Crystal record: MnCoV2O6 (R3)

The starting structure is that of MnNiTi2O6 (R3), with Ti replaced by V, and Ni replaced by Co.

VASP relaxed the atoms and the lattice in PBE+U, with PBE PAW potentials (O, V_pv, Mn_pv, Co), a 520 eV cutoff, Gaussian smearing of 0.05 eV, U = 3.25 eV on V d, U = 3.9 eV on Mn d, U = 3.32 eV on Co d and 6×6×6 k-points along the computed cell's own vectors. r2SCAN was run once at that geometry, with no U, from the same starting spins. The spins are collinear and spin–orbit coupling is left out, so no moment has an orbital part. An atom's moment is the part within a sphere round it, so the atoms' moments needn't add up to the cell's. In a test, such moments on V to Ni lay typically 0.2 to 0.4 μB from measured ordered moments. In a test, a search of spin orders like the one below ended with antiparallel spins for three in four known antiferromagnets, and with parallel ones for seven in eight ferromagnets.

Computing times, on virtual CPUs of a shared Intel Xeon server
Method | k-points | Work | Runs | Total CPU time
PBE+U (VASP) | 6×6×6 | 1 cell of 10 atoms, relaxed | 23 | 2.9 h
r2SCAN (VASP) | 6×6×6 | 1 cell of 10 atoms, fixed geometry | 1 | 24 min
A total includes any relaxation, mostly from another method's geometry, and further runs for band edges, spin states, other properties or references, whose cells and meshes can differ.

A machine-learned potential finds that the relaxed structure, once disturbed, distorts and gains about 8 meV per atom or more. The PBE+U formation energy is against the pure elements, each relaxed by the same method but with no U on V, Mn or Co. It includes the fitted corrections of Wang et al. (2021) that the Materials Project uses: −0.687 eV for each O, −1.700 eV for each V, −1.668 eV for each Mn and −1.638 eV for each Co. In a test on known compounds, such values lay typically 0.05 eV per atom from measured enthalpies, and over 0.18 in one case of ten. It doesn't show whether the crystal is stable against other compounds.

Property | Method and value
Net spin moment of the 10-atom cell | PBE+U gives 10.00 μB, r2SCAN gives 10.00 μB
Formation energy | PBE+U gives −2.119 eV/atom
Volume | PBE+U gives 10.73 Å³ per atom

In PBE+U the state given has parallel spins, and a gap at the computed k-points. Its spins started with sizes of 3 μB on V, 5 μB on Mn and 4 μB on Co. The crystal was first relaxed from a start with parallel spins, and two other patterns of signs were then tried at that geometry. The first state is the one given. The nearest other had antiparallel spins that don't cancel, with a net moment of 6.00 μB for this cell, and lay within 1 meV per atom of Co, Mn or V of it, above or below. So small a difference leaves the true order open. The same was done from low starting moments on Co, which ended 63 meV per atom higher, with up to 0.5 μB on Co. The relaxation kept the symmetry of the atoms and their starting spins. Any distortions of under 0.02 Å were then averaged out.

The crystal is trigonal, R3 (No. 146, hexagonal axes), with a = 5.140 Å, c = 14.066 Å. These and the sites are of the conventional cell, and the computed one has 10 atoms.

Element | Site | Position | Spin moment in PBE+U (μB) | Spin moment in r2SCAN (μB)
O | 9b | 0.3381, 0.2946, 0.0883 | −0.04 | −0.02
O | 9b | 0.2996, 0.0016, 0.2445 | 0.01 | 0.01
V | 3a | 0, 0, 0.8517 | 1.85 | 1.66
V | 3a | 0, 0, 0.1513 | 0.69 | 1.00
Mn | 3a | 0, 0, 0.3588 | 4.51 | 4.32
Co | 3a | 0, 0, 0.6390 | 2.69 | 2.64